Relaxed structures: TaSiC2

One point defect at a time was put into TaSiC2: C vacancy (next to 3 Si and 1 Ta); Si vacancy; Ta vacancy. The perfect cell has 36 atoms. Its lattice was held, and the atoms relaxed.

A neutral C vacancy (next to 3 Si and 1 Ta) in TaSiC2 (P3m1), 36-atom cell, relaxed in r2SCAN (VASP):
{"group": "R3m", "cell": {"a": 9.631, "c": 16.563}, "sites": [["C", "3a", 0, 0, 0.1454], ["C", "3a", 0, 0, 0.811], ["C", "9b", 0.1057, 0.2115, 0.6577], ["C", "9b", 0.1097, 0.2195, 0.336], ["C", "9b", 0.1102, 0.5551, 0.6588], ["C", "18c", 0.0072, 0.3338, 0.8104], ["Si", "9b", 0.11, 0.22, 0.7742], ["Si", "9b", 0.1101, 0.5551, 0.1245], ["Si", "9b", 0.1106, 0.2212, 0.1124], ["Ta", "3a", 0, 0, 0.2811], ["Ta", "3a", 0, 0, 0.5809], ["Ta", "3a", 0, 0, 0.941], ["Ta", "18c", 0.0061, 0.3351, 0.2766]]}

A neutral C vacancy (next to 3 Si and 1 Ta) in TaSiC2 (P3m1), 36-atom cell, relaxed in PBEsol (VASP):
{"group": "R3m", "cell": {"a": 9.586, "c": 16.546}, "sites": [["C", "3a", 0, 0, 0.1445], ["C", "3a", 0, 0, 0.4787], ["C", "9b", 0.1054, 0.2109, 0.9907], ["C", "9b", 0.1097, 0.2194, 0.6699], ["C", "9b", 0.1099, 0.5549, 0.9924], ["C", "18c", 0.0065, 0.3338, 0.1437], ["Si", "9b", 0.1099, 0.2197, 0.1076], ["Si", "9b", 0.1104, 0.2209, 0.7914], ["Si", "9b", 0.1106, 0.2212, 0.4463], ["Ta", "3a", 0, 0, 0.2742], ["Ta", "3a", 0, 0, 0.6136], ["Ta", "3a", 0, 0, 0.9162], ["Ta", "18c", 0.0056, 0.334, 0.609]]}

A neutral Si vacancy in TaSiC2 (P3m1), 36-atom cell, relaxed in r2SCAN (VASP):
{"group": "R3m", "cell": {"a": 9.631, "c": 16.563}, "sites": [["C", "3a", 0, 0, 0.1045], ["C", "3a", 0, 0, 0.4153], ["C", "3a", 0, 0, 0.7757], ["C", "9b", 0.2014, 0.4028, 0.2698], ["C", "9b", 0.2209, 0.4418, 0.916], ["C", "9b", 0.2215, 0.443, 0.5911], ["C", "18c", 0.0051, 0.3367, 0.1072], ["Si", "3a", 0, 0, 0.2209], ["Si", "3a", 0, 0, 0.891], ["Si", "18c", 0.0008, 0.3335, 0.2231], ["Ta", "9b", 0.2201, 0.4402, 0.0457], ["Ta", "9b", 0.2216, 0.4432, 0.7232], ["Ta", "9b", 0.2217, 0.4434, 0.389]]}

A neutral Si vacancy in TaSiC2 (P3m1), 36-atom cell, relaxed in PBEsol (VASP):
{"group": "R3m", "cell": {"a": 9.586, "c": 16.546}, "sites": [["C", "3a", 0, 0, 0.1099], ["C", "3a", 0, 0, 0.4369], ["C", "3a", 0, 0, 0.7495], ["C", "9b", 0.202, 0.404, 0.6032], ["C", "9b", 0.2211, 0.4422, 0.2485], ["C", "9b", 0.2216, 0.4432, 0.9248], ["C", "18c", 0.0062, 0.3376, 0.4408], ["Si", "3a", 0, 0, 0.2253], ["Si", "3a", 0, 0, 0.5536], ["Si", "18c", 0.0001, 0.3326, 0.89], ["Ta", "9b", 0.2202, 0.4403, 0.378], ["Ta", "9b", 0.2208, 0.4416, 0.0563], ["Ta", "9b", 0.222, 0.4439, 0.7223]]}

A neutral Ta vacancy in TaSiC2 (P3m1), 36-atom cell, relaxed in r2SCAN (VASP):
{"group": "R3m", "cell": {"a": 9.631, "c": 16.563}, "sites": [["C", "3a", 0, 0, 0.1529], ["C", "3a", 0, 0, 0.4506], ["C", "3a", 0, 0, 0.811], ["C", "9b", 0.0969, 0.5484, 0.9929], ["C", "9b", 0.1048, 0.5524, 0.3286], ["C", "9b", 0.1109, 0.2217, 0.998], ["C", "18c", 0.0005, 0.3351, 0.1458], ["Si", "9b", 0.1097, 0.2194, 0.7754], ["Si", "9b", 0.1098, 0.5549, 0.1094], ["Si", "9b", 0.1102, 0.2203, 0.1144], ["Ta", "3a", 0, 0, 0.2914], ["Ta", "3a", 0, 0, 0.9453], ["Ta", "18c", 0.0066, 0.3337, 0.6098]]}

A neutral Ta vacancy in TaSiC2 (P3m1), 36-atom cell, relaxed in PBEsol (VASP):
{"group": "R3m", "cell": {"a": 9.586, "c": 16.546}, "sites": [["C", "3a", 0, 0, 0.1439], ["C", "3a", 0, 0, 0.487], ["C", "3a", 0, 0, 0.7851], ["C", "9b", 0.0974, 0.5487, 0.327], ["C", "9b", 0.1057, 0.5529, 0.661], ["C", "9b", 0.1104, 0.2208, 0.3316], ["C", "18c", 0.0014, 0.3336, 0.8125], ["Si", "9b", 0.1093, 0.5546, 0.4437], ["Si", "9b", 0.1099, 0.2198, 0.4484], ["Si", "9b", 0.1099, 0.2198, 0.1086], ["Ta", "3a", 0, 0, 0.2772], ["Ta", "3a", 0, 0, 0.6236], ["Ta", "18c", 0.0059, 0.3343, 0.9425]]}
